Relaxed structures: HAlO2

In a sheet of HAlO2, a fraction x of the O atoms was replaced by S. Every composition used one cell of 8 atoms with 4 of these sites, and the atoms and the in-plane lattice relaxed.

A sheet of HAlO2, relaxed in PBEsol (our DFT code):
8
Lattice="3.6588 0 0 0 2.8814 0 0 0 18.5248" pbc="T T F"
H 1.688 0 6.634
O 0.887 0 7.186
Al 0.884 1.441 8.419
O 2.72 1.441 8.764
O 0.89 0 9.761
Al 2.714 0 10.106
O 2.716 1.441 11.339
H 3.517 1.441 11.891

A sheet of HAlO2, relaxed in PBE (VASP):
8
Lattice="3.676 0 0 0 2.9083 0 0 0 18.5248" pbc="T T F"
H 1.675 0 6.587
O 0.895 0 7.168
Al 0.897 1.454 8.409
O 2.741 1.454 8.766
O 0.903 0 9.759
Al 2.735 0 10.116
O 2.733 1.454 11.357
H 3.513 1.454 11.938

A sheet of HAlO2, relaxed in r2SCAN+D3(BJ)-ATM (our DFT code):
8
Lattice="3.6374 0 0 0 2.8731 0 0 0 18.5248" pbc="T T F"
H 1.663 0 6.628
O 0.886 0 7.194
Al 0.884 1.437 8.421
O 2.708 1.437 8.767
O 0.89 0 9.757
Al 2.703 0 10.104
O 2.705 1.437 11.331
H 3.482 1.437 11.897

A sheet of HAlO2, relaxed in PBE+D4 (CP2K):
8
Lattice="3.6578 0 0 0 2.8861 0 0 0 18.5248" pbc="T T F"
H 1.687 0 6.624
O 0.884 0 7.172
Al 0.886 1.443 8.413
O 2.72 1.443 8.766
O 0.891 0 9.759
Al 2.715 0 10.112
O 2.713 1.443 11.353
H 3.516 1.443 11.9

A sheet of H2Al2SO3, relaxed in PBEsol (our DFT code):
8
Lattice="3.6315 0 0 0 3.0666 0 0 0 18.5114" pbc="T T F"
H 2.017 0 6.376
S 0.709 0 6.769
Al 0.859 1.533 8.519
O 2.67 1.533 8.908
O 0.862 0 9.826
Al 2.674 0 10.208
O 2.675 1.533 11.413
H 3.43 1.533 12.026

A sheet of H2Al2SO3, relaxed in PBE (VASP):
8
Lattice="3.6558 0 0 0 3.0953 0 0 0 18.5114" pbc="T T F"
H 2.011 0 6.34
S 0.721 0 6.749
Al 0.873 1.548 8.509
O 2.696 1.548 8.908
O 0.875 0 9.824
Al 2.7 0 10.216
O 2.697 1.548 11.43
H 3.429 1.548 12.07

A sheet of H2Al2SO3, relaxed in r2SCAN+D3(BJ)-ATM (our DFT code):
8
Lattice="3.6172 0 0 0 3.0626 0 0 0 18.5114" pbc="T T F"
H 1.997 0 6.366
S 0.715 0 6.777
Al 0.86 1.531 8.524
O 2.664 1.531 8.913
O 0.862 0 9.824
Al 2.668 0 10.206
O 2.669 1.531 11.406
H 3.399 1.531 12.032

A sheet of HAlSO, relaxed in PBEsol (our DFT code):
8
Lattice="3.5978 0 0 0 3.2667 0 0 0 18.7318" pbc="T T F"
H 1.969 0 6.362
S 0.675 0 6.802
Al 0.818 1.633 8.52
O 2.614 1.633 8.963
O 0.815 0 9.769
Al 2.617 0 10.212
S 2.474 1.633 11.93
H 0.17 1.633 12.37

A sheet of HAlSO, relaxed in PBE (VASP):
8
Lattice="3.6281 0 0 0 3.2981 0 0 0 18.7318" pbc="T T F"
H 1.963 0 6.326
S 0.687 0 6.783
Al 0.833 1.649 8.51
O 2.644 1.649 8.961
O 0.83 0 9.771
Al 2.647 0 10.221
S 2.501 1.649 11.949
H 0.149 1.649 12.406

A sheet of HAlSO, relaxed in r2SCAN+D3(BJ)-ATM (our DFT code):
8
Lattice="3.5918 0 0 0 3.2631 0 0 0 18.7318" pbc="T T F"
H 1.947 0 6.348
S 0.682 0 6.809
Al 0.822 1.632 8.525
O 2.615 1.632 8.965
O 0.819 0 9.767
Al 2.618 0 10.207
S 2.477 1.632 11.923
H 0.151 1.632 12.384

A sheet of HAlSO, relaxed in PBE+D4 (CP2K):
8
Lattice="3.6069 0 0 0 3.2632 0 0 0 18.7318" pbc="T T F"
H 1.959 0 6.353
S 0.68 0 6.805
Al 0.826 1.632 8.514
O 2.627 1.632 8.954
O 0.823 0 9.778
Al 2.629 0 10.218
S 2.483 1.632 11.927
H 0.155 1.632 12.379

A sheet of H2Al2S3O, unstable to distortion according to a learned potential, relaxed in PBEsol (our DFT code):
8
Lattice="4.9907 0 0 0 3.2548 0 0 0 19.1725" pbc="T T F"
H 2.566 0 6.831
S 1.229 0 7.072
Al 1.316 1.627 8.827
S 3.945 1.627 9.002
O 1.549 0 9.943
Al 3.251 0 10.495
S 3.317 1.627 12.24
H 4.675 1.627 12.28

A sheet of H2Al2S3O, unstable to distortion according to a learned potential, relaxed in PBE (VASP):
8
Lattice="5.2988 0 0 0 3.2677 0 0 0 19.1725" pbc="T T F"
H 2.715 0 6.864
S 1.37 0 7.005
Al 1.374 1.634 8.791
S 4.354 1.634 9.066
O 1.8 0 9.833
Al 3.482 0 10.463
S 3.382 1.634 12.229
H 4.718 1.634 12.44

A sheet of H2Al2S3O, unstable to distortion according to a learned potential, relaxed in r2SCAN+D3(BJ)-ATM (our DFT code):
8
Lattice="4.9687 0 0 0 3.2599 0 0 0 19.1725" pbc="T T F"
H 2.552 0 6.768
S 1.24 0 7.058
Al 1.324 1.63 8.813
S 3.947 1.63 9.033
O 1.558 0 9.922
Al 3.235 0 10.504
S 3.275 1.63 12.248
H 4.617 1.63 12.344

A sheet of HAlS2, relaxed in PBEsol (our DFT code):
8
Lattice="4.8338 0 0 0 3.4438 0 0 0 19.6133" pbc="T T F"
H 2.366 0 6.841
S 1.046 0 7.163
Al 1.169 1.722 8.825
S 3.582 1.722 9.091
S 1.165 0 10.522
Al 3.586 0 10.788
S 3.463 1.722 12.45
H 4.783 1.722 12.773

A sheet of HAlS2, relaxed in PBE (VASP):
8
Lattice="4.8816 0 0 0 3.4804 0 0 0 19.6133" pbc="T T F"
H 2.368 0 6.786
S 1.062 0 7.137
Al 1.19 1.74 8.814
S 3.624 1.74 9.102
S 1.183 0 10.511
Al 3.631 0 10.799
S 3.503 1.74 12.476
H 4.808 1.74 12.827

A sheet of HAlS2, relaxed in r2SCAN+D3(BJ)-ATM (our DFT code):
8
Lattice="4.8179 0 0 0 3.4558 0 0 0 19.6133" pbc="T T F"
H 2.346 0 6.8
S 1.05 0 7.156
Al 1.168 1.728 8.815
S 3.572 1.728 9.102
S 1.163 0 10.511
Al 3.577 0 10.798
S 3.459 1.728 12.457
H 4.755 1.728 12.813
